LaAu2Al (R-3m)

This crystal was modelled from LaNi2Ga (R-3m) by replacing Ni by Pd, then replacing Ga by Al, then replacing Pd by Au.

We optimised the atoms and lattice with plane-wave r2SCAN in our DFT code, keeping the symmetry. We then ran AM05+SOC (VASP) on the result. For comparison we relaxed it with the hybrid HSE06 (our DFT code) and PBEsol (our DFT code).

Computing times, on virtual CPUs of a shared AMD EPYC server
Method | k-points | One run
r2SCAN (our DFT code) | 10×10×10 | 36 s on 1 CPU
r2SCAN (VASP) | 10×10×10 | not given
PBEsol (our DFT code) | 10×10×10 | 25 s on 1 CPU
AM05+SOC (VASP) | 10×10×10 | not given
mBEEF (VASP) | 10×10×10 | not given
rSCAN (VASP) | 10×10×10 | not given
HSE12s (our DFT code) | 8×8×8 | 44 s on 4 CPUs
HSE06 (our DFT code) | 8×8×8 | 38 s on 4 CPUs
RPA@r2SCAN (VASP) | n/a | not given
One run is the wall time to compute the 4-atom cell from scratch, at fixed geometry with those k-points, plus any analysis of its bands, orbitals and charges, which differs between methods. The RPA's time for a cell covers about twenty starts of its program, on the primitive cell and several k-meshes, which count as one run.

The Fermi velocity is from interpolated bands, which at times puts it 10 to 20% too low. HSE06 tends to make a metal's bands too wide and its moments too large, so a GGA is often nearer to measurement. The density of states is a broadened average over interpolated bands, and can be 20% or more from the value at the Fermi level itself.

The crystal is trigonal, R-3m (No. 166, hexagonal axes), with a = 4.413 Å, c = 16.165 Å. Its sites are Au 6c (0, 0, 0.2141); Al 3b (0, 0, 1/2); La 3a (0, 0, 0).

Property | Method and value
Formation energy (eV/atom) | r2SCAN gives −0.777, HSE06 gives −0.732, PBEsol gives −0.706
Volume per atom (Å³) | r2SCAN gives 22.72, HSE06 gives 22.76, PBEsol gives 22.01
Bulk modulus (GPa) | HSE06 gives 87, PBEsol gives 93
Density of states at E_F (states/eV per atom) | r2SCAN gives 0.71, HSE06 gives 0.67, PBEsol gives 0.81, AM05+SOC gives 0.78
Shear modulus (GPa) | HSE06 gives 25, PBEsol gives 27
Debye temperature from elasticity (K) | HSE06 gives 185, PBEsol gives 193
Highest phonon at Γ (cm⁻¹) | r2SCAN gives 265, HSE06 gives 259, PBEsol gives 271
Mean Fermi velocity (10⁵ m/s) | r2SCAN gives 4.9, HSE06 gives 5.5, PBEsol gives 4.5

It has no band gap in r2SCAN. It has none in HSE12s or HSE06 either.

At 0 K, r2SCAN finds no imaginary vibration at the zone centre. The RPA's numerical error is about 5 meV per atom in a crystal with a clear gap and 15 in one without, or at times three times that, so it doesn't resolve smaller differences. In RPA@r2SCAN (VASP), at the r2SCAN geometry, this crystal's formation energy from the elements is −0.653 eV/atom.